Relaxed structures: TiCrSb2

Films of TiCrSb2 with (10-10) faces were cut to different thicknesses. Each has the bulk's composition, and bare surfaces. The in-plane lattice was held at the bulk's, and all atoms relaxed.

The (10-10) surface of TiCrSb2 (P-3m1), 3.5 Å film, spin-polarized, relaxed in PBEsol (doubtful):
4
Lattice="4.0442 0 0 0 5.7152 0 0 0 15.3353" pbc="T T F"
Sb 0 4.204 6.614
Ti 2.022 0 7.668
Cr 2.022 2.858 7.668
Sb 0 1.511 8.722

The (10-10) surface of TiCrSb2 (P-3m1), 7.0 Å film, spin-polarized, relaxed in PBEsol:
8
Lattice="4.0442 0 0 0 5.7152 0 0 0 18.8382" pbc="T T F"
Sb 0 4.162 6.503
Ti 2.022 5.622 7.64
Cr 2.022 2.878 7.707
Sb 0 1.482 8.789
Sb 2.022 4.233 10.049
Cr 0 2.837 11.131
Ti 0 0.093 11.198
Sb 2.022 1.553 12.335

The (10-10) surface of TiCrSb2 (P-3m1), 10.5 Å film, spin-polarized, relaxed in PBEsol:
12
Lattice="4.0442 0 0 0 5.7152 0 0 0 22.3411" pbc="T T F"
Sb 0 4.19 6.491
Cr 2.022 2.879 7.682
Ti 2.022 5.632 7.666
Sb 0 1.512 8.806
Sb 2.022 4.188 10.019
Ti 0 0 11.171
Cr 0 2.858 11.171
Sb 2.022 1.528 12.322
Sb 0 4.203 13.535
Ti 2.022 0.083 14.675
Cr 2.022 2.836 14.659
Sb 0 1.525 15.85

The (10-10) surface of TiCrSb2 (P-3m1), 14.0 Å film, spin-polarized, relaxed in PBEsol:
16
Lattice="4.0442 0 0 0 5.7152 0 0 0 25.844" pbc="T T F"
Sb 0 4.19 6.488
Cr 2.022 2.88 7.681
Ti 2.022 5.634 7.664
Sb 0 1.507 8.808
Sb 2.022 4.192 10.016
Ti 0 0.006 11.191
Cr 0 2.854 11.161
Sb 2.022 1.544 12.338
Sb 0 4.171 13.506
Cr 2.022 2.861 14.683
Ti 2.022 5.709 14.653
Sb 0 1.523 15.828
Sb 2.022 4.208 17.036
Ti 0 0.081 18.18
Cr 0 2.835 18.163
Sb 2.022 1.525 19.356
